Relaxed structures from a DFT study of Si on O's site in La2O3 (P-3m1)

They can include metastable forms and reference structures, such as a clean host or a free molecule. Learned potentials proposed many of the starting structures, and made any amorphous part.

A periodic cell (La48O71Si, charge +2), relaxed in r2SCAN:
120
Lattice="-11.8058 -6.8161 0 0 -13.6322 0 -7.8705 0 12.2532" pbc="T T T"
O -7.843 -13.647 0.017
O -5.99 -10.283 0.023
O -11.75 -6.807 0.01
O -7.968 -6.791 0.034
O -5.916 -3.421 0.012
La -11.671 -18.105 1.168
La -4.083 -11.296 1.232
La -5.889 -14.767 1.506
La -9.794 -14.743 1.511
La -11.836 -11.38 1.512
La -7.881 -11.366 1.525
La -9.889 -7.925 1.514
La -5.988 -7.938 1.494
La -3.928 -4.576 1.506
La -7.877 -4.537 1.521
La -1.965 -8.111 1.565
La -1.981 -1.123 1.568
O -1.982 -12.406 1.936
O -4.096 -9.059 2.112
O -1.973 -5.737 2.139
O -11.652 -15.943 2.16
O -7.859 -15.909 2.183
O -9.851 -12.485 2.178
O -5.848 -12.459 2.196
O -11.846 -9.093 2.188
O -7.921 -9.099 2.172
O -5.914 -5.684 2.168
O -3.916 -2.288 2.183
O -9.954 -5.593 2.26
Si -13.773 -17.984 3.16
O -5.924 -14.77 3.939
O -3.5 -11.539 3.902
O -9.836 -7.972 3.932
O -9.83 -14.76 3.986
O -13.783 -14.734 3.984
O -11.822 -11.377 3.962
O -7.837 -11.384 3.973
O -5.934 -7.965 3.983
O -13.786 -7.919 4.046
O -3.937 -4.575 3.957
O -7.869 -4.547 3.967
La -11.826 -15.895 4.6
La -7.877 -15.905 4.602
La -13.778 -12.508 4.604
La -9.83 -12.496 4.617
La -5.853 -12.512 4.599
La -11.784 -9.119 4.614
La -7.889 -9.108 4.6
La -3.937 -9.079 4.571
La -9.784 -5.728 4.649
La -5.913 -5.694 4.61
La -3.981 -2.319 4.614
La -13.802 -6.041 5.393
O -10.072 -17.158 5.967
O -5.722 -10.316 6.037
O -11.8 -13.702 6.117
O -7.838 -13.601 6.131
O -9.863 -10.243 6.104
O -3.961 -6.894 6.116
O -11.67 -6.829 6.057
O -7.969 -6.781 6.059
O -5.894 -3.417 6.111
O -4.083 -0.108 6.133
O -13.714 -17.009 6.213
O -13.793 -10.23 6.2
La -13.761 -14.806 7.622
La -9.871 -14.739 7.631
La -15.768 -11.41 7.625
La -11.824 -11.377 7.644
La -7.877 -11.394 7.629
La -5.859 -7.961 7.615
La -9.832 -7.948 7.609
La -7.869 -4.577 7.644
La -5.949 -1.166 7.622
La -15.777 -18.134 7.69
La -11.768 -4.489 7.696
La -13.84 -8.165 7.802
O -13.769 -5.788 8.109
O -7.841 -9.106 8.21
O -7.946 -2.308 8.226
O -15.747 -15.91 8.321
O -11.776 -15.886 8.344
O -13.779 -12.517 8.275
O -9.846 -12.484 8.296
O -5.912 -12.502 8.294
O -11.797 -9.113 8.32
O -9.835 -5.671 8.302
O -5.937 -5.718 8.266
O -15.812 -9.166 8.352
O -9.825 -7.928 10.007
O -15.697 -18.201 10.063
O -17.686 -14.782 10.06
O -13.778 -14.8 10.071
O -9.836 -14.739 10.086
O -15.782 -11.412 10.067
O -11.829 -11.363 10.142
O -7.867 -11.359 10.125
O -17.754 -7.988 10.053
O -13.834 -8.003 10.139
O -7.874 -4.551 10.074
O -11.837 -4.549 10.094
La -17.675 -19.366 10.692
La -13.823 -12.543 10.701
La -9.848 -12.498 10.728
La -11.76 -9.045 10.742
La -7.88 -9.037 10.667
La -13.753 -5.706 10.746
La -7.905 -2.291 10.742
La -15.725 -15.919 10.76
La -11.803 -15.892 10.78
La -17.745 -12.527 10.751
La -15.832 -9.164 10.789
La -9.843 -5.693 10.768
O -9.84 -10.084 12.129
O -17.655 -17.09 12.246
O -11.858 -13.665 12.246
O -17.728 -10.216 12.241
O -11.838 -6.814 12.161
O -7.853 -6.841 12.198
O -9.836 -3.395 12.251

A periodic cell (La48O71Si, charge +4), relaxed in r2SCAN:
120
Lattice="-11.8058 -6.8161 0 0 -13.6322 0 -7.8705 0 12.2532" pbc="T T T"
O -7.956 -13.697 0.029
O -5.803 -10.269 0.029
O -9.849 -10.118 0.028
O -3.862 -6.867 0
O -11.795 -13.947 0.082
O -3.666 -13.47 0.083
O -8.146 -6.669 0.082
La -11.805 -18.179 0.431
La -9.851 -14.807 1.521
La -5.934 -14.787 1.514
La -7.869 -11.362 1.51
La -3.895 -11.355 1.521
La -11.802 -11.328 1.513
La -5.871 -7.972 1.513
La -1.951 -8 1.505
La -9.862 -7.926 1.519
La -7.916 -4.536 1.505
La -3.933 -4.546 1.479
La -1.935 -1.103 1.504
O -9.851 -12.512 2.129
O -5.883 -12.505 2.129
O -7.872 -9.07 2.129
O -5.931 -5.685 2.1
O -1.948 -5.706 2.1
O -3.923 -2.246 2.1
O -7.891 -15.917 2.178
O -11.804 -9.068 2.176
O -3.915 -9.102 2.178
O -13.141 -18.96 2.431
O -11.816 -16.628 2.431
O -10.46 -5.309 2.431
Si -11.806 -18.176 3.146
O -13.701 -14.778 3.898
O -9.927 -14.772 3.93
O -5.925 -14.79 3.93
O -7.87 -11.362 3.937
O -3.889 -11.437 3.929
O -11.811 -11.333 3.929
O -5.874 -7.962 3.929
O -13.802 -7.888 3.897
O -9.796 -7.876 3.928
O -7.913 -4.605 3.898
O -3.934 -4.546 3.889
La -7.907 -15.929 4.597
La -13.779 -12.492 4.562
La -9.851 -12.482 4.583
La -5.909 -12.517 4.582
La -7.849 -9.085 4.582
La -3.898 -9.11 4.598
La -11.805 -9.047 4.596
La -5.894 -5.678 4.563
La -3.937 -2.283 4.562
La -13.886 -19.403 4.882
La -11.827 -15.764 4.884
La -9.706 -5.735 4.883
O -13.771 -17.049 6.089
O -9.846 -17.04 6.088
O -7.896 -13.676 6.089
O -15.718 -13.641 6.099
O -11.867 -13.629 6.079
O -13.778 -10.203 6.099
O -9.861 -10.181 6.089
O -5.853 -10.226 6.089
O -11.8 -6.813 6.089
O -7.837 -6.768 6.077
O -5.92 -3.427 6.099
O -3.909 -0.056 6.077
La -15.745 -18.121 7.614
La -9.786 -14.794 7.614
La -15.739 -11.362 7.605
La -7.869 -11.362 7.564
La -11.852 -11.323 7.56
La -9.886 -7.987 7.615
La -5.847 -7.932 7.559
La -5.911 -1.198 7.558
La -13.781 -14.714 7.696
La -13.816 -7.988 7.696
La -7.817 -4.568 7.695
La -11.805 -4.546 7.663
O -9.854 -12.492 8.188
O -5.899 -12.517 8.187
O -7.856 -9.078 8.188
O -15.707 -15.882 8.296
O -11.808 -15.904 8.253
O -13.793 -12.471 8.309
O -15.753 -9.122 8.308
O -11.844 -9.071 8.3
O -13.775 -5.686 8.253
O -9.834 -5.681 8.254
O -5.867 -5.678 8.308
O -7.866 -2.316 8.295
O -15.717 -18.172 10.012
O -9.845 -14.794 10.012
O -17.678 -14.746 9.997
O -11.841 -11.348 9.998
O -17.703 -7.992 9.996
O -9.855 -7.936 10.014
O -15.74 -11.362 10.134
O -7.87 -11.362 10.138
O -11.807 -4.546 10.103
O -13.714 -14.726 10.169
O -13.841 -7.924 10.169
O -7.861 -4.62 10.169
La -17.596 -19.403 10.546
La -9.971 -12.551 10.547
La -7.849 -8.948 10.547
La -15.722 -15.891 10.743
La -11.772 -15.922 10.741
La -11.828 -9.081 10.745
La -9.869 -5.702 10.742
La -13.777 -5.644 10.742
La -7.866 -2.298 10.743
La -17.657 -12.529 10.755
La -13.772 -12.438 10.756
La -15.792 -9.119 10.755
O -17.664 -16.996 12.201
O -9.901 -10.213 12.203
O -7.851 -0.063 12.201
O -13.854 -17.079 12.252
O -9.83 -3.322 12.252

A periodic cell (La48O71Si, charge -1, atomic moments summing to 0.5 μB), relaxed in r2SCAN:
120
Lattice="-11.8058 -6.8161 0 0 -13.6322 0 -7.8705 0 12.2532" pbc="T T T"
La -11.803 -18.178 1.476
La -5.895 -14.778 1.475
La -9.821 -14.733 1.468
La -7.86 -11.357 1.451
La -3.943 -11.372 1.485
La -11.812 -11.347 1.476
La -9.815 -7.964 1.473
La -5.886 -7.947 1.472
La -1.973 -7.912 1.466
La -7.82 -4.547 1.466
La -3.928 -4.541 1.453
La -1.984 -1.155 1.485
O -7.881 -15.908 2.103
O -11.792 -15.802 2.121
O -9.836 -12.452 2.123
O -5.924 -12.515 2.123
O -2.032 -12.54 2.138
O -11.796 -9.068 2.111
O -7.831 -9.101 2.12
O -3.917 -9.099 2.102
O -9.739 -5.711 2.125
O -5.864 -5.702 2.143
O -1.96 -5.638 2.143
O -3.962 -2.287 2.147
O -5.92 -14.777 3.913
O -13.833 -14.656 3.905
O -9.77 -14.657 3.91
O -7.863 -11.36 3.903
O -4.045 -11.375 3.922
O -11.799 -11.334 3.92
O -9.759 -8.051 3.909
O -13.836 -8.049 3.926
O -5.877 -7.964 3.915
O -7.739 -4.534 3.913
O -3.933 -4.541 3.917
Si -11.819 -18.188 4.369
La -14.088 -19.505 4.633
La -7.888 -15.911 4.592
La -11.813 -15.479 4.579
La -5.973 -12.537 4.6
La -13.776 -12.397 4.61
La -9.825 -12.399 4.598
La -11.797 -9.052 4.592
La -7.782 -9.141 4.602
La -3.905 -9.108 4.589
La -9.474 -5.886 4.588
La -5.816 -5.721 4.607
La -4.005 -2.315 4.612
O -4.011 -13.694 6.054
O -7.836 -13.604 6.128
O -11.829 -13.523 6.094
O -13.786 -10.271 6.146
O -9.817 -10.266 6.128
O -5.94 -10.211 6.125
O -7.77 -6.865 6.087
O -3.959 -6.774 6.144
O -5.858 -3.397 6.144
O -14.17 -16.804 6.305
O -11.808 -7.289 6.312
O -9.493 -3.218 6.26
La -11.796 -4.54 7.54
La -9.77 -14.793 7.649
La -7.855 -4.47 7.649
La -15.754 -18.089 7.66
La -13.849 -14.792 7.657
La -15.74 -11.358 7.667
La -11.805 -11.413 7.672
La -7.867 -11.363 7.661
La -13.702 -8.014 7.658
La -9.894 -8.012 7.662
La -5.944 -7.927 7.671
La -5.864 -1.114 7.665
O -11.801 -15.908 8.214
O -13.767 -5.678 8.201
O -9.838 -5.682 8.213
O -13.786 -12.497 8.34
O -9.824 -12.508 8.319
O -5.897 -12.485 8.318
O -15.732 -9.091 8.329
O -7.873 -9.101 8.328
O -5.905 -5.665 8.329
O -15.834 -15.852 8.422
O -11.794 -9.201 8.425
O -7.793 -2.221 8.391
O -15.717 -18.162 10.098
O -13.78 -14.797 10.099
O -9.832 -14.789 10.088
O -17.757 -14.74 10.142
O -15.742 -11.356 10.113
O -11.795 -11.42 10.142
O -7.866 -11.365 10.094
O -17.671 -7.922 10.127
O -13.735 -7.948 10.094
O -9.851 -7.945 10.104
O -11.802 -4.544 10.055
O -7.89 -4.514 10.084
La -11.805 -15.918 10.709
La -13.753 -5.677 10.702
La -9.844 -5.669 10.707
La -17.693 -19.291 10.76
La -15.774 -15.888 10.786
La -17.729 -12.473 10.752
La -13.776 -12.517 10.759
La -9.82 -12.518 10.761
La -15.717 -9.074 10.752
La -11.794 -9.13 10.789
La -7.888 -9.095 10.764
La -7.843 -2.248 10.777
O -19.67 -20.432 12.245
O -17.716 -17.045 12.234
O -11.817 -13.684 12.236
O -15.75 -13.626 12.23
O -17.702 -10.204 12.226
O -13.765 -10.235 12.226
O -9.817 -10.239 12.247
O -15.683 -6.814 12.22
O -11.785 -6.791 12.241
O -7.898 -6.758 12.227
O -13.75 -3.43 12.243
O -9.858 -3.405 12.24

A periodic cell (La48O71Si, charge +1, atomic moments summing to 0.5 μB), relaxed in r2SCAN:
120
Lattice="-11.8058 -6.8161 0 0 -13.6322 0 -7.8705 0 12.2532" pbc="T T T"
O -9.797 -17.007 0.016
O -9.833 -10.148 0.03
O -3.902 -6.755 0.019
O -5.934 -10.168 0.085
O -8.041 -6.692 0.131
La -11.951 -17.919 0.899
O -2.125 -12.406 1.03
La -4.075 -11.289 1.446
La -9.845 -14.764 1.507
La -5.92 -14.766 1.507
La -11.813 -11.317 1.523
La -7.912 -11.304 1.521
La -5.929 -7.917 1.526
La -1.985 -7.882 1.514
La -3.918 -4.503 1.512
La -9.89 -7.87 1.591
La -7.926 -4.523 1.573
La -1.908 -1.051 1.551
O -11.825 -15.965 2.168
O -7.899 -15.904 2.207
O -9.861 -12.487 2.15
O -5.96 -12.48 2.174
O -11.812 -9.098 2.209
O -3.955 -9.055 2.179
O -7.897 -9.04 2.203
O -5.913 -5.639 2.166
O -1.954 -5.623 2.203
O -3.927 -2.236 2.158
O -10.075 -5.454 2.478
Si -11.626 -5.762 3.192
O -9.874 -14.752 3.927
O -3.848 -11.438 3.87
O -13.762 -14.757 3.979
O -5.924 -14.751 3.987
O -11.803 -11.3 3.995
O -7.905 -11.338 3.954
O -5.872 -7.953 3.95
O -13.894 -7.88 3.974
O -7.809 -4.532 4.029
O -3.901 -4.519 3.96
O -9.755 -7.891 4.125
La -11.805 -15.919 4.567
La -7.898 -15.855 4.625
La -13.738 -12.472 4.628
La -9.869 -12.481 4.616
La -5.939 -12.472 4.602
La -7.832 -9.093 4.638
La -3.911 -9.116 4.585
La -11.828 -8.977 4.615
La -5.817 -5.685 4.615
La -3.966 -2.267 4.608
La -13.925 -19.368 4.958
La -9.528 -5.659 5.046
O -13.705 -17.098 6.03
O -9.918 -17.01 5.999
O -11.796 -13.68 6.083
O -7.914 -13.6 6.095
O -3.969 -13.58 6.143
O -5.872 -10.269 6.068
O -7.715 -6.786 6.122
O -3.939 -6.811 6.114
O -13.756 -10.176 6.173
O -9.874 -10.226 6.213
O -5.871 -3.387 6.196
O -11.903 -6.896 6.291
La -13.78 -14.761 7.598
La -9.876 -14.753 7.631
La -15.711 -11.327 7.645
La -11.821 -11.323 7.643
La -9.909 -7.97 7.62
La -5.872 -7.916 7.606
La -5.907 -1.134 7.623
La -15.832 -18.167 7.689
La -7.942 -11.356 7.655
La -13.771 -7.968 7.731
La -11.829 -4.534 7.666
La -7.743 -4.486 7.717
O -9.78 -5.618 8.123
O -15.754 -15.918 8.236
O -7.877 -9.069 8.236
O -11.818 -15.902 8.285
O -13.761 -12.501 8.274
O -9.877 -12.498 8.293
O -5.986 -12.48 8.306
O -15.741 -9.08 8.32
O -5.85 -5.665 8.33
O -13.821 -5.649 8.273
O -7.898 -2.234 8.278
O -11.825 -9.099 8.38
O -13.841 -14.801 9.982
O -17.699 -14.736 10.037
O -17.682 -7.97 10.008
O -9.876 -7.829 9.965
O -15.771 -18.18 10.071
O -9.871 -14.763 10.105
O -15.745 -11.33 10.111
O -11.819 -4.555 10.07
O -7.832 -4.524 10.088
O -11.837 -11.334 10.166
O -13.815 -7.894 10.177
O -7.956 -11.311 10.255
La -7.921 -8.928 10.622
La -17.73 -19.362 10.727
La -15.768 -15.907 10.735
La -13.803 -12.56 10.731
La -9.829 -5.61 10.726
La -11.864 -15.872 10.754
La -17.681 -12.495 10.775
La -9.952 -12.546 10.757
La -15.775 -9.092 10.776
La -11.796 -9.02 10.785
La -13.792 -5.619 10.768
La -7.856 -2.225 10.771
O -12.136 -13.796 12.097
O -13.837 -17.041 12.244
O -15.786 -13.667 12.223
O -9.822 -9.781 12.166
O -19.421 -6.949 12.159
O -7.899 -6.811 12.203
O -9.815 -3.41 12.25

A periodic cell (La48O71Si, charge +3, atomic moments summing to 0.5 μB), relaxed in r2SCAN:
120
Lattice="-11.8058 -6.8161 0 0 -13.6322 0 -7.8705 0 12.2532" pbc="T T T"
O -7.967 -13.695 0.033
O -5.888 -10.253 0.013
O -11.793 -6.982 0.014
O -3.849 -6.883 0.006
O -1.978 -3.407 0.041
O -11.789 -13.91 0.097
O -9.857 -10.133 0.054
O -8.074 -6.706 0.116
La -12.068 -18.363 0.683
La -9.842 -14.784 1.523
La -5.945 -14.802 1.522
La -7.888 -11.368 1.51
La -3.96 -11.379 1.504
La -11.814 -11.348 1.522
La -9.859 -7.95 1.531
La -5.892 -7.985 1.518
La -1.968 -8.005 1.504
La -7.866 -4.574 1.511
La -3.92 -4.559 1.495
La -1.98 -1.176 1.506
O -9.86 -12.511 2.148
O -5.919 -12.535 2.149
O -1.867 -12.459 2.109
O -5.893 -5.708 2.125
O -1.958 -5.729 2.142
O -3.967 -2.275 2.149
O -7.9 -15.943 2.175
O -11.799 -9.094 2.205
O -7.881 -9.092 2.157
O -3.929 -9.104 2.188
O -11.679 -16.502 2.267
O -10.269 -5.298 2.272
Si -10.815 -17.623 3.181
O -13.687 -14.814 3.914
O -7.871 -11.389 3.942
O -3.921 -11.413 3.928
O -11.819 -11.339 3.949
O -5.879 -7.985 3.936
O -13.793 -7.944 3.929
O -9.799 -7.878 3.945
O -3.928 -4.541 3.928
O -5.96 -14.813 3.977
O -9.937 -14.719 3.994
O -7.852 -4.683 3.963
La -13.751 -19.323 4.56
La -7.97 -15.993 4.591
La -13.783 -12.494 4.585
La -9.85 -12.469 4.611
La -5.907 -12.533 4.597
La -11.808 -9.061 4.605
La -7.837 -9.13 4.601
La -3.916 -9.126 4.601
La -5.855 -5.714 4.596
La -3.957 -2.274 4.598
La -11.865 -15.699 5.004
La -9.655 -5.835 5.011
O -13.689 -17.133 6.005
O -11.804 -6.717 6.009
O -15.715 -13.669 6.098
O -11.905 -13.591 6.091
O -5.894 -10.251 6.072
O -13.77 -10.227 6.12
O -9.839 -10.207 6.121
O -7.829 -6.888 6.118
O -15.673 -6.808 6.092
O -7.902 -13.664 6.187
O -5.917 -3.442 6.167
O -9.743 -3.396 6.282
La -15.721 -18.211 7.583
La -7.892 -11.424 7.608
La -15.764 -11.35 7.628
La -11.885 -11.333 7.58
La -5.879 -7.985 7.59
La -13.819 -7.948 7.637
La -5.914 -1.174 7.602
La -9.762 -14.838 7.654
La -13.837 -14.719 7.713
La -9.829 -8.059 7.689
La -11.791 -4.566 7.663
La -7.816 -4.539 7.725
O -11.842 -15.894 8.214
O -9.904 -12.521 8.234
O -5.906 -12.501 8.244
O -9.813 -5.745 8.236
O -15.732 -15.95 8.259
O -13.819 -12.487 8.321
O -7.844 -9.163 8.28
O -15.743 -9.097 8.296
O -11.844 -9.062 8.277
O -13.744 -5.692 8.303
O -5.876 -5.716 8.31
O -7.827 -2.303 8.37
O -15.706 -18.22 10.014
O -17.69 -14.78 10.015
O -9.858 -14.832 10.047
O -11.885 -11.348 10.016
O -13.79 -14.772 10.115
O -15.777 -11.362 10.123
O -17.694 -7.967 10.051
O -9.826 -7.99 10.062
O -13.827 -7.932 10.146
O -11.779 -4.559 10.099
O -7.954 -11.45 10.238
O -7.865 -4.619 10.172
La -17.63 -19.346 10.64
La -10.041 -12.587 10.565
La -15.766 -15.963 10.741
La -11.826 -15.919 10.739
La -15.773 -9.113 10.749
La -11.84 -9.087 10.745
La -7.813 -9.066 10.664
La -13.762 -5.665 10.736
La -9.855 -5.731 10.748
La -17.675 -12.556 10.753
La -13.811 -12.491 10.767
La -7.848 -2.297 10.787
O -17.677 -17.049 12.113
O -11.782 -13.623 12.182
O -9.97 -10.2 12.246
O -13.84 -3.46 12.25

A periodic cell (La48O71Si, charge +6), relaxed in r2SCAN:
120
Lattice="-11.8058 -6.8161 0 0 -13.6322 0 -7.8705 0 12.2532" pbc="T T T"
O -9.802 -16.992 0.048
O -7.895 -13.73 0.008
O -9.91 -10.143 0.043
O -3.884 -6.724 -0.001
O -11.799 -13.93 0.142
O -3.69 -13.505 0.074
O -5.823 -10.28 0.051
O -8.197 -6.642 0.16
La -11.827 -18.153 0.433
La -5.926 -14.767 1.523
La -7.875 -11.386 1.51
La -11.802 -11.343 1.508
La -3.971 -11.3 1.482
La -9.882 -7.992 1.483
La -5.941 -7.939 1.512
La -2.009 -7.925 1.489
La -3.994 -4.558 1.539
La -9.88 -14.85 1.605
La -8.006 -4.54 1.606
La -1.915 -1.031 1.569
O -5.899 -12.503 2.129
O -7.895 -9.096 2.108
O -3.959 -9.056 2.122
O -1.978 -5.657 2.114
O -3.891 -2.237 2.06
O -7.876 -15.909 2.246
O -9.852 -12.575 2.159
O -11.853 -9.063 2.165
O -6.023 -5.644 2.179
O -11.736 -16.567 2.505
O -10.366 -5.253 2.522
O -12.999 -18.893 2.603
Si -11.663 -18.084 3.138
O -5.887 -14.769 3.928
O -13.774 -14.713 3.886
O -7.872 -11.37 3.928
O -3.903 -11.433 3.866
O -11.808 -11.307 3.888
O -5.911 -7.952 3.905
O -9.801 -7.915 3.908
O -13.822 -7.839 3.915
O -3.976 -4.521 3.923
O -9.895 -14.838 4.147
O -7.989 -4.537 4.148
La -7.765 -15.837 4.612
La -5.904 -12.484 4.593
La -13.789 -12.415 4.572
La -9.87 -12.441 4.597
La -11.842 -9.054 4.604
La -7.833 -9.124 4.586
La -3.94 -9.103 4.579
La -5.9 -5.69 4.609
La -3.912 -2.265 4.588
O -11.596 -18.036 4.761
La -13.925 -19.354 4.904
La -11.97 -15.58 4.946
La -9.66 -5.95 4.96
O -11.891 -13.394 6.021
O -14.07 -17.029 6.107
O -7.856 -13.625 6.12
O -13.781 -10.189 6.095
O -9.881 -10.16 6.108
O -5.897 -10.226 6.107
O -7.756 -6.868 6.081
O -5.857 -3.4 6.143
O -3.94 -0.029 6.084
O -15.721 -13.668 6.153
O -11.866 -6.983 6.155
O -11.634 -15.964 7.377
La -15.791 -18.099 7.648
La -9.748 -14.613 7.587
La -15.716 -11.362 7.63
La -11.872 -11.309 7.59
La -7.854 -11.32 7.605
La -9.925 -8.015 7.638
La -5.852 -7.955 7.604
La -11.927 -4.619 7.583
La -5.9 -1.185 7.586
La -13.827 -14.735 7.674
La -13.819 -7.99 7.714
La -7.688 -4.619 7.706
O -9.825 -5.567 7.89
O -5.929 -12.519 8.244
O -9.853 -12.42 8.235
O -7.885 -9.061 8.247
O -7.947 -2.349 8.156
O -13.795 -12.497 8.33
O -15.756 -9.122 8.35
O -13.832 -5.695 8.274
O -15.718 -15.863 8.371
O -11.867 -9.072 8.376
O -5.821 -5.703 8.355
O -9.955 -14.81 9.942
O -17.769 -8.021 10.018
O -9.89 -7.822 10.013
O -11.823 -4.433 9.986
O -15.743 -18.168 10.071
O -17.698 -14.755 10.057
O -13.616 -14.802 10.081
O -11.858 -11.336 10.056
O -7.864 -4.637 10.106
O -15.742 -11.372 10.166
O -7.875 -11.338 10.207
O -13.863 -7.9 10.23
La -17.61 -19.411 10.584
La -9.998 -12.55 10.581
La -7.894 -8.899 10.589
La -13.777 -12.481 10.749
La -9.921 -5.598 10.73
La -7.94 -2.318 10.699
La -15.717 -15.887 10.78
La -17.652 -12.548 10.807
La -15.805 -9.135 10.762
La -11.857 -9.059 10.768
La -13.781 -5.599 10.753
La -11.77 -15.919 10.982
O -9.827 -3.381 12.137
O -7.937 -13.673 12.226
O -9.887 -10.179 12.231
O -13.799 -17.047 12.25

A periodic cell (La48O71Si, charge +5, atomic moments summing to 0.3 μB), relaxed in r2SCAN:
120
Lattice="-11.8058 -6.8161 0 0 -13.6322 0 -7.8705 0 12.2532" pbc="T T T"
O -7.96 -13.708 0.025
O -5.813 -10.275 0.033
O -9.889 -10.135 0.037
O -3.881 -6.823 0.009
O -5.996 -3.472 0.005
O -11.817 -13.942 0.118
O -3.668 -13.459 0.097
O -8.173 -6.667 0.099
La -11.818 -18.173 0.39
La -5.929 -14.785 1.482
La -11.817 -11.358 1.508
La -7.883 -11.387 1.505
La -3.936 -11.336 1.515
La -9.883 -7.976 1.485
La -5.914 -7.968 1.51
La -2.002 -7.954 1.483
La -7.95 -4.546 1.539
La -3.978 -4.547 1.478
La -1.951 -1.092 1.51
La -9.884 -14.834 1.564
O -9.865 -12.549 2.145
O -5.896 -12.51 2.12
O -7.894 -9.097 2.114
O -5.975 -5.681 2.129
O -1.984 -5.679 2.102
O -3.923 -2.247 2.079
O -7.891 -15.914 2.185
O -11.844 -9.084 2.151
O -3.943 -9.087 2.162
O -13.091 -18.928 2.524
O -11.801 -16.602 2.48
O -10.438 -5.283 2.479
Si -11.756 -18.134 3.08
O -5.918 -14.782 3.898
O -13.733 -14.743 3.889
O -7.881 -11.379 3.929
O -3.901 -11.441 3.92
O -11.823 -11.343 3.909
O -5.91 -7.966 3.914
O -13.826 -7.86 3.889
O -9.806 -7.904 3.902
O -3.971 -4.535 3.889
O -9.94 -14.817 4.019
O -7.956 -4.591 3.979
La -7.833 -15.882 4.575
La -9.869 -12.476 4.588
La -5.917 -12.516 4.582
La -13.811 -12.445 4.558
La -11.838 -9.065 4.595
La -7.851 -9.12 4.578
La -3.933 -9.101 4.596
La -5.902 -5.691 4.578
La -3.944 -2.277 4.557
O -11.719 -18.117 4.697
La -13.933 -19.41 4.907
La -11.943 -15.645 4.924
La -9.663 -5.878 4.904
O -13.967 -16.942 6.15
O -7.876 -13.671 6.091
O -11.891 -13.541 6.072
O -13.793 -10.212 6.083
O -9.886 -10.188 6.09
O -5.89 -10.222 6.096
O -11.849 -7.014 6.147
O -7.807 -6.826 6.082
O -3.94 -6.83 6.103
O -5.907 -3.405 6.104
O -3.951 -0.068 6.06
La -15.785 -18.091 7.62
La -9.778 -14.708 7.627
La -15.747 -11.368 7.621
La -11.876 -11.335 7.574
La -7.871 -11.341 7.578
La -9.94 -8.01 7.625
La -5.877 -7.941 7.579
La -11.899 -4.587 7.612
La -5.918 -1.201 7.566
La -13.84 -14.734 7.71
La -13.814 -8.01 7.695
La -7.768 -4.595 7.723
O -11.779 -15.923 8.082
O -9.861 -5.631 8.111
O -9.859 -12.463 8.204
O -5.924 -12.522 8.2
O -7.889 -9.075 8.213
O -13.821 -5.694 8.212
O -13.814 -12.48 8.323
O -15.765 -9.132 8.321
O -5.857 -5.692 8.332
O -7.909 -2.331 8.27
O -15.755 -15.868 8.358
O -11.87 -9.105 8.354
O -15.742 -18.175 10.023
O -9.878 -14.778 9.997
O -17.716 -14.746 10.03
O -11.862 -11.357 10.021
O -17.735 -8.013 10.006
O -9.893 -7.89 10.015
O -11.855 -4.546 10.028
O -7.874 -4.638 10.15
O -13.709 -14.757 10.168
O -15.755 -11.366 10.156
O -7.877 -11.35 10.162
O -13.86 -7.918 10.185
La -17.61 -19.422 10.547
La -9.996 -12.537 10.565
La -7.893 -8.919 10.562
La -11.772 -15.948 10.716
La -9.914 -5.658 10.714
La -13.811 -5.639 10.744
La -7.904 -2.314 10.731
La -15.755 -15.895 10.774
La -17.664 -12.539 10.79
La -13.792 -12.452 10.761
La -15.804 -9.13 10.754
La -11.857 -9.081 10.761
O -17.685 -17.003 12.245
O -9.898 -10.204 12.21
O -9.873 -3.363 12.155
O -7.882 -0.05 12.216
